Crystal record: Ag2SnCl6 (Fm-3m)

This crystal was derived from K2SnBr6 (Fm-3m) by replacing Br by Cl, then replacing K by Ag.

How was it computed?
Structure relaxed by PBEsol in the program GPAW. Also run on that structure: the hybrid HSE06@PBE (GPAW) and r2SCAN (GPAW). Relaxed separately: the machine-learned potential SevenNet-0.

Computing times, on virtual CPUs of a shared server
Method | k-points | One run
PBEsol (GPAW) | 5×5×5 | 1.7 min on 2 CPUs
r2SCAN (GPAW) | 5×5×5 | 8.6 min on 4 CPUs
HSE06@PBE (GPAW) | 3×3×3 | 2.5 min on 2 CPUs
SevenNet-0 | n/a | under 1 s on 1 CPU
One run is the wall time to compute the 9-atom cell from scratch, at fixed geometry with those k-points, plus any analysis of its bands, orbitals and charges, which differs between methods.

A machine-learned potential finds that this structure, once disturbed, distorts and gains at least 202 meV per atom.

Where are the atoms?
The crystal is cubic (Fm-3m). Its primitive cell in POSCAR format:
Ag2SnCl6
1.0
-3.3521 -3.3521 4.7406
-3.3521 3.3521 4.7406
-6.7043 0 0
Ag Cl Sn
2 6 1
Direct
0.75 0.75 0.75
0.25 0.25 0.25
0.2541 0.2541 0.7459
0.7459 0.7459 0.2541
0.7459 0.2541 0.2541
0.2541 0.7459 0.2541
0.2541 0.7459 0.7459
0.7459 0.2541 0.7459
0 0 0

Sn has 6 Cl at 2.41 Å.

What is known of its stability?
At 0 K, PBEsol finds it unstable, with imaginary vibration at the zone centre (down to 134i cm⁻¹).

What does the calculation predict?
Property | Method and value
Band gap (eV) | PBEsol gives 1.39, HSE06@PBE gives 2.87, r2SCAN gives 2.05
Formation energy (eV/atom) | PBEsol gives −0.523, SevenNet-0 gives −0.619
Volume per atom (Å³) | PBEsol gives 23.68, SevenNet-0 gives 26.43
Harmonic-mean electron mass (m_e) | PBEsol gives 0.445
Harmonic-mean hole mass (m_e) | PBEsol gives 1.22
Highest TO phonon at Γ (cm⁻¹) | PBEsol gives 347, SevenNet-0 gives 335

In PBEsol the gap is indirect; the valence edge is mainly Cl p; the conduction edge is mainly Ag s. mBJ in the program VASP has no result, as it failed a test of convergence.